Computed properties of La2Rh3CuGa4 (P-4m2)

The starting structure is a calculated one from the Alexandria database (agm004528828).

Method
Our DFT code relaxed the cell in r2SCAN, with our DFT code's soft PAW datasets, plane waves to 500 eV, Gaussian smearing of 0.1 eV. That geometry also served for TASK (VASP). A copy was also relaxed with PBEsol (our DFT code) and the machine-learned potential PET-MAD-S 1.6.

Computing times, on virtual CPUs of a shared AMD EPYC server
Method | k-points | One run
r2SCAN (our DFT code) | 7×7×3 | 51 s on 1 CPU
r2SCAN (VASP) | 7×7×3 | not given
PBEsol (our DFT code) | 7×7×3 | 32 s on 1 CPU
TASK (VASP) | 7×7×3 | not given
r2SCAN+SOC (our DFT code) | 7×7×3 | 69 s on 2 CPUs
HISS (our DFT code) | 7×7×3 | 52 s on 6 CPUs
HSE06 (our DFT code) | 7×7×3 | 49 s on 6 CPUs
PET-MAD-S 1.6 | n/a | under 1 s on 1 CPU
One run is the wall time to compute the 10-atom cell from scratch, at fixed geometry with those k-points, plus any analysis of its bands, orbitals and charges, which differs between methods.

TASK is a meta-GGA for band gaps, whose exchange depends strongly on the kinetic energy density, with LDA correlation. The density of states is a broadened average over interpolated bands, and can be 20% or more from the value at the Fermi level itself. The k-mesh alone can make changes of about 3% in the density of states, so its trend here is hardly resolved.

Structure
The crystal is tetragonal, P-4m2 (No. 115), with a = 4.308 Å, c = 10.114 Å. Its sites are Cu 1b (1/2, 1/2, 0); Ga 1c (1/2, 1/2, 1/2), 1d (0, 0, 1/2), 2g (1/2, 0, 0.1224); Rh 1a (0, 0, 0), 2g (1/2, 0, 0.3706); La 2g (0, 1/2, 0.2452).

Properties
Method | Formation energy (eV/atom) | Bulk modulus (GPa) | Density of states within 0.4 eV of E_F (states/eV per atom) | Shear modulus (GPa)
r2SCAN | −0.747 | n/a | 0.68 | n/a
PBEsol | −0.677 | 119 | 0.71 | 12
PET-MAD-S 1.6 | −0.779 | 100 | n/a | 18
TASK | n/a | n/a | 0.62 | n/a

Stability
At 0 K, PBEsol finds no imaginary vibration at the zone centre.